NbW2MoAs4 (P-3m1)

This crystal was modelled from NbW2MoN4 (P-3m1; itself made from MoN by substitution) by replacing N by As.

How was it computed?
Structure relaxed by r2SCAN in our DFT code. Relaxed separately: PBEsol (our DFT code) and the machine-learned potential SevenNet-l3i5.

Computing times, on virtual CPUs of a shared Intel Xeon (Granite Rapids) server
Method | k-points | One run
r2SCAN (our DFT code) | 13×13×3 | 1.8 min on 1 CPU
r2SCAN (VASP) | 13×13×3 | not given
PBEsol (our DFT code) | 13×13×3 | 58 s on 1 CPU
r2SCAN+D3(BJ) (our DFT code) | 13×13×3 | 1.9 min on 1 CPU
SevenNet-l3i5 | n/a | under 1 s on 1 CPU
One run is the wall time to compute the 8-atom cell from scratch, at fixed geometry with those k-points, plus any analysis of its bands, orbitals and charges, which differs between methods.

A machine-learned potential finds that this structure, once disturbed, distorts and gains at least 106 meV per atom. The density of states is a broadened average over interpolated bands, and can be 20% or more from the value at the Fermi level itself.

Where are the atoms?
The crystal is trigonal (P-3m1). Its primitive cell in extended XYZ format, in Å:
8
Lattice="2.8999 0 -1.6743 -2.8999 0 -1.6743 0 13.5706 0" pbc="T T T"
As 0.967 11.894 -1.674
As -0.967 1.677 -1.674
As 0.967 5.027 -1.674
As -0.967 8.543 -1.674
Nb 0 6.785 0
Mo 0 0 0
W 0 10.231 0
W 0 3.34 0

What does the calculation predict?
Formation energy (eV/atom): r2SCAN gives −0.169, PBEsol gives −0.193, SevenNet-l3i5 gives −0.134
Volume per atom (Å³): r2SCAN gives 16.47, PBEsol gives 16.12, SevenNet-l3i5 gives 16.82
Bulk modulus (GPa): PBEsol gives 202, SevenNet-l3i5 gives 164
Density of states at E_F (states/eV per atom): r2SCAN gives 0.42, PBEsol gives 0.45
Shear modulus (GPa): PBEsol gives 122, SevenNet-l3i5 gives 63
Debye temperature from elasticity (K): PBEsol gives 435, SevenNet-l3i5 gives 319

It has no band gap in r2SCAN, and the states at the Fermi level are mainly W d and Mo d.

What is known of its stability?
At 0 K, SevenNet-l3i5 finds it unstable, with imaginary vibration in a supercell of 32 atoms (down to 92i cm⁻¹).